Magnetic moments of Li5CrFe4O10 (R-3m)

The starting structure is that of Li5FeNi4O10 (R-3m), with Fe replaced by Cr, and Ni replaced by Fe.

Method
VASP relaxed the atoms and the lattice in PBE+U, with PBE PAW potentials (Li_sv, O, Cr_pv, Fe_pv), a 520 eV cutoff, Gaussian smearing of 0.05 eV, U = 3.7 eV on Cr d, U = 5.3 eV on Fe d and 9×9×9 k-points along the computed cell's own vectors. r2SCAN was run once at that geometry, with no U, from the same starting spins. Its potential for Cr has the 3p shell in the core. The spins are collinear and spin–orbit coupling is left out, so no moment has an orbital part. An atom's moment is the part within a sphere round it, so the atoms' moments needn't add up to the cell's. In a test, such moments on V to Ni lay typically 0.2 to 0.4 μB from measured ordered moments. In a test, a search of spin orders like the one below ended with antiparallel spins for three in four known antiferromagnets, and with parallel ones for seven in eight ferromagnets.

Computing times, on virtual CPUs of a shared server
Method | k-points | Work | Runs | Total CPU time
PBE+U (VASP) | 9×9×9 | 1 cell of 20 atoms, relaxed | 6 | 7.8 h
r2SCAN (VASP) | 9×9×9 | 1 cell of 20 atoms, fixed geometry | 1 | 4.5 h
A total includes any relaxation, mostly from another method's geometry, and further runs for band edges, spin states, other properties or references, whose cells and meshes can differ.

The PBE+U formation energy is against the pure elements, each relaxed by the same method but with no U on Cr or Fe. It includes the fitted corrections of Wang et al. (2021) that the Materials Project uses: −0.687 eV for each O, −1.999 eV for each Cr and −2.256 eV for each Fe. In a test on known compounds, such values lay typically 0.05 eV per atom from measured enthalpies, and over 0.18 in one case of ten. It doesn't show whether the crystal is stable against other compounds.

Results
Property | Method and value
Net spin moment of the 20-atom cell | PBE+U gives 3.00 μB, r2SCAN gives 3.00 μB
Formation energy | PBE+U gives −2.048 eV/atom
Volume | PBE+U gives 9.36 Å³ per atom

In PBE+U the state given has antiparallel spins that don't cancel, and a gap at the computed k-points. Its spins started with sizes of 4 μB on Cr and 5 μB on Fe. The crystal was first relaxed from a start with parallel spins, and two other patterns of signs were then tried at that geometry. The lower lay 2 meV per atom of Cr or Fe below the first state, so it was relaxed in its turn and is the one given. The first had parallel spins, with a net moment of 23.00 μB for this cell. So small a difference leaves the true order open. The relaxation kept the symmetry of the atoms and their starting spins. Any distortions of under 0.02 Å were then averaged out.

Structure
The crystal is trigonal (R-3m). Its 20-atom cell in POSCAR format:
Li5CrFe4O10
1.0
2.9768 0 0
-1.4884 -2.578 0
0 1.7187 -24.3929
Li O Cr Fe
5 10 1 4
Direct
0.8003 0.6007 0.401
0.4002 0.8004 0.2005
0.5998 0.1996 0.7995
0.1997 0.3993 0.599
0 0 0
0.6486 0.2972 0.9458
0.449 0.8979 0.3469
0.8482 0.6964 0.5446
0.7516 0.5032 0.2547
0.551 0.1021 0.6531
0.2484 0.4968 0.7453
0.0488 0.0976 0.1464
0.9512 0.9024 0.8536
0.1518 0.3036 0.4554
0.3514 0.7028 0.0542
0.5 0 0.5
0.8997 0.7995 0.6992
0.7001 0.4002 0.1003
0.2999 0.5998 0.8997
0.1003 0.2005 0.3008

Spin moments in μB, in the same order of atoms:
PBE+U: 0.00 0.00 0.00 0.00 0.00 0.28 −0.28 −0.02 −0.28 −0.28 −0.28 0.28 0.28 −0.02 0.28 2.96 −4.28 4.28 4.28 −4.28
r2SCAN: 0.00 0.00 0.00 0.00 0.00 0.35 −0.35 0.01 −0.35 −0.35 −0.35 0.35 0.35 0.01 0.35 2.89 −4.12 4.12 4.12 −4.12